Relaxed structures: MnFe

In MnFe, every Fe atom was replaced by Co or Ni. Each began in the structure of MnFe, and the atoms and the lattice relaxed within its symmetry.

MnFe (P-6m2), relaxed in SCAN (GPAW):
{"group": "P-6m2", "cell": {"a": 2.448, "c": 3.895}, "sites": [["Fe", "1d", "1/3", "2/3", 0.5], ["Mn", "1a", 0, 0, 0]]}

MnNi (P-6m2), not the ground state, relaxed in SCAN (GPAW) (doubtful):
{"group": "P-6m2", "cell": {"a": 2.436, "c": 4.011}, "sites": [["Mn", "1a", 0, 0, 0], ["Ni", "1d", "1/3", "2/3", 0.5]]}

MnNi (P-6m2), not the ground state, relaxed in LDA (CP2K) (doubtful):
{"group": "P-6m2", "cell": {"a": 2.412, "c": 3.965}, "sites": [["Mn", "1a", 0, 0, 0], ["Ni", "1d", "1/3", "2/3", 0.5]]}
